Relaxed structures: WTi4C5

The amount of S in WTi4C5 was varied, by putting it in place of one C atom (site 2 of 3) in cells of 40 and 10 atoms. In each cell the atoms and the lattice relaxed.

S substituting for C (site 2 of 3) in WTi4C5 (R-3m), 5% S, relaxed in PBEsol (VASP):
{"group": "R-3m", "cell": {"a": 6.123, "c": 37.602}, "sites": [["C", "6c", 0, 0, 0.1997], ["C", "6c", 0, 0, 0.4016], ["C", "9e", 0, 0.5, 0], ["C", "18h", 0.0003, 0.5002, 0.8002], ["C", "18h", 0.0004, 0.5002, 0.4006], ["S", "3a", 0, 0, 0], ["Ti", "6c", 0, 0, 0.0999], ["Ti", "6c", 0, 0, 0.3001], ["Ti", "18h", 0.0032, 0.5016, 0.8996], ["Ti", "18h", 0.0175, 0.5087, 0.2975], ["W", "3b", 0, 0, 0.5], ["W", "9d", 0, 0.5, 0.5]]}

S substituting for C (site 2 of 3) in WTi4C5 (R-3m), 5% S, relaxed in r2SCAN (VASP):
{"group": "R-3m", "cell": {"a": 6.171, "c": 37.896}, "sites": [["C", "6c", 0, 0, 0.1995], ["C", "6c", 0, 0, 0.4015], ["C", "9e", 0, 0.5, 0], ["C", "18h", 0.0003, 0.5001, 0.8005], ["C", "18h", 0.0003, 0.5002, 0.4007], ["S", "3a", 0, 0, 0], ["Ti", "6c", 0, 0, 0.1], ["Ti", "6c", 0, 0, 0.3002], ["Ti", "18h", 0.0034, 0.5017, 0.8994], ["Ti", "18h", 0.0177, 0.5089, 0.2974], ["W", "3b", 0, 0, 0.5], ["W", "9d", 0, 0.5, 0.5]]}

S substituting for C (site 2 of 3) in WTi4C5 (R-3m), 20% S, relaxed in PBEsol (VASP):
10
Lattice="1.5512 2.6868 0 -1.5512 2.6868 0 0 -1.7912 13.0573" pbc="T T T"
S 0 0 0
Ti 0 3.582 1.754
C 0 1.791 2.813
Ti 0 0 4.08
C 0 3.582 5.314
W 0 1.791 6.529
C 0 0 7.743
Ti 0 3.582 8.977
C 0 1.791 10.245
Ti 0 0 11.304

S substituting for C (site 2 of 3) in WTi4C5 (R-3m), 20% S, relaxed in r2SCAN (VASP):
10
Lattice="1.5649 2.7105 0 -1.5649 2.7105 0 0 -1.807 13.161" pbc="T T T"
S 0 0 0
Ti 0 3.614 1.775
C 0 1.807 2.828
Ti 0 0 4.12
C 0 3.614 5.364
W 0 1.807 6.58
C 0 0 7.797
Ti 0 3.614 9.041
C 0 1.807 10.333
Ti 0 0 11.386
